BaPdNiGa (R3m)

The starting structure is a calculated one from the Open Quantum Materials Database.

Structure relaxed by r2SCAN in our DFT code. Also run on that structure: the hybrid HSE06 (our DFT code). Relaxed separately: PBEsol (our DFT code) and the machine-learned potential MACE-MPA-0.

Computing times, on virtual CPUs of a shared AMD EPYC server
Method | k-points | One run
r2SCAN (our DFT code) | 11×11×11 | 2.1 min on 1 CPU
r2SCAN (VASP) | 11×11×11 | not given
PBEsol (our DFT code) | 11×11×11 | 76 s on 1 CPU
r2SCAN (our DFT code, second run) | 11×11×11 | 73 s on 1 CPU
MGGAC (VASP) | 11×11×11 | not given
HSE06 (our DFT code) | 10×10×10 | 93 s on 8 CPUs
MACE-MPA-0 | n/a | under 1 s on 1 CPU
PBEsol+DMFT (w2dynamics) | 10×10×10 | not given
One run is the wall time to compute the 4-atom cell from scratch, at fixed geometry with those k-points, plus any analysis of its bands, orbitals and charges, which differs between methods. DMFT's k-points and times are for primitive cells, which can have fewer atoms, and one run covers its bands and all the iterations of its loop.

The properties listed below are for a state with no moment on Ni. The Fermi velocity is from interpolated bands, which at times puts it 10 to 20% too low. HSE06 tends to make a metal's bands too wide and its moments too large, so a GGA is often nearer to measurement. The density of states is a broadened average over interpolated bands, and can be 20% or more from the value at the Fermi level itself.

The crystal is trigonal (R3m). Its primitive cell in JSON:
{"lattice_angstrom": [[4.3146, 0.0, 0.0], [-2.1573, -3.7365, 0.0], [0.0, 2.491, -5.5484]], "species": ["Ni", "Ga", "Pd", "Ba"], "fractional": [[0.1866, 0.3732, 0.5598], [0.5041, 0.0082, 0.5123], [0.8083, 0.6167, 0.425], [0.9998, 0.9995, 0.9993]]}

Property | r2SCAN | HSE06 | PBEsol | MACE-MPA-0
Formation energy (eV/atom) | −0.494 | n/a | −0.474 | −0.476
Volume per atom (Å³) | 22.36 | n/a | 21.64 | 23.11
Bulk modulus (GPa) | n/a | n/a | 61 | 50
Density of states at E_F (states/eV per atom) | 0.49 | 0.42 | 0.50 | n/a
Shear modulus (GPa) | n/a | n/a | 23 | 20
Debye temperature from elasticity (K) | n/a | n/a | 215 | 201
Highest phonon at Γ (cm⁻¹) | n/a | n/a | 224 | 184
Mean Fermi velocity (10⁵ m/s) | 4.6 | 5.3 | 4.4 | n/a

It has no band gap in r2SCAN. It has none in HSE06 either. Dynamical mean-field theory (PBEsol+DMFT in w2dynamics; U = 8.5 eV and J = 0.93 eV on Ni d; U = 5.1 eV and J = 0.7 eV on Pd d) describes the paramagnet at 600 K. Such results depend on U and J. The paramagnet is a Fermi liquid. It has a mass enhancement of 1.2 and no large unscreened d moment.

At 0 K, PBEsol finds no imaginary vibration at the zone centre.